Crystal record: GdAlO3 (Pnma)

The starting structure is Materials Project mp-5223.

Method
VASP relaxed the atoms and the lattice in PBE+U, with PBE PAW potentials (O, Al, Gd), a 520 eV cutoff, Gaussian smearing of 0.05 eV, U = 6 eV on Gd f and 4×3×4 k-points along the computed cell's own vectors. The spins are collinear and spin–orbit coupling is left out, so no moment has an orbital part. An atom's moment is the part within a sphere round it, so the atoms' moments needn't add up to the cell's. In a test, a search of spin orders like the one below ended with antiparallel spins for three in four known antiferromagnets, and with parallel ones for seven in eight ferromagnets.

Computing times, on virtual CPUs of a shared Intel Xeon server
Method | k-points | Work | Runs | Total CPU time
PBE+U (VASP) | 4×3×4 | 1 cell of 20 atoms, relaxed | 4 | 3 h
A total includes any relaxation, mostly from another method's geometry, and further runs for band edges, spin states, other properties or references, whose cells and meshes can differ.

The PBE+U formation energy is against the pure elements, each relaxed by the same method. It includes the fitted corrections of Wang et al. (2021) that the Materials Project uses: −0.687 eV for each O. In a test on known compounds, such values lay typically 0.05 eV per atom from measured enthalpies, and over 0.18 in one case of ten. It doesn't show whether the crystal is stable against other compounds.

Structure
The crystal is orthorhombic (Pnma). Its 20-atom cell in JSON:
{"lattice_angstrom": [[5.3757, 0.0, 0.0], [0.0, 7.5147, 0.0], [0.0, 0.0, 5.2889]], "species": ["O", "O", "O", "O", "O", "O", "O", "O", "O", "O", "O", "O", "Al", "Al", "Al", "Al", "Gd", "Gd", "Gd", "Gd"], "fractional": [[0.2873, 0.9592, 0.2132], [0.2127, 0.0408, 0.7132], [0.7873, 0.5408, 0.2868], [0.7127, 0.4592, 0.7868], [0.7127, 0.0408, 0.7868], [0.7873, 0.9592, 0.2868], [0.2127, 0.4592, 0.7132], [0.2873, 0.5408, 0.2132], [0.4828, 0.75, 0.5768], [0.0172, 0.25, 0.0768], [0.9828, 0.75, 0.9232], [0.5172, 0.25, 0.4232], [0.0, 0.0, 0.0], [0.5, 0.0, 0.5], [0.5, 0.5, 0.5], [0.0, 0.5, 0.0], [0.9564, 0.25, 0.5101], [0.5436, 0.75, 0.0101], [0.4564, 0.25, 0.9899], [0.0436, 0.75, 0.4899]]}

Spin moments in μB, in the same order of atoms:
PBE+U: −0.02 −0.02 −0.02 −0.02 −0.02 −0.02 −0.02 −0.02 −0.02 −0.02 −0.02 −0.02 0.00 0.00 0.00 0.00 6.84 6.84 6.84 6.84

Results
Property | Method and value
Net spin moment of the 20-atom cell | PBE+U gives 28.00 μB
Formation energy | PBE+U gives −3.683 eV/atom
Volume | PBE+U gives 10.68 Å³ per atom

In PBE+U the state given has parallel spins, and a gap at the computed k-points. Its spins started with sizes of 7 μB on Gd. The crystal was first relaxed from a start with parallel spins, and two other patterns of signs were then tried at that geometry. The first state is the one given. The nearest other had antiparallel spins that cancel, and lay within 1 meV per atom of Gd of it, above or below. So small a difference leaves the true order open. The relaxation kept the symmetry of the atoms and their starting spins. Any distortions of under 0.02 Å were then averaged out.

Experiment
The measured lattice constant a is 5.3049 Å at 295 K (Boulay et al., 2004), while PBE+U gives 5.376 Å. The measured lattice constant b is 7.4485 Å at 295 K (Boulay et al., 2004), while PBE+U gives 7.515 Å. The measured lattice constant c is 5.2537 Å at 295 K (Boulay et al., 2004), while PBE+U gives 5.289 Å.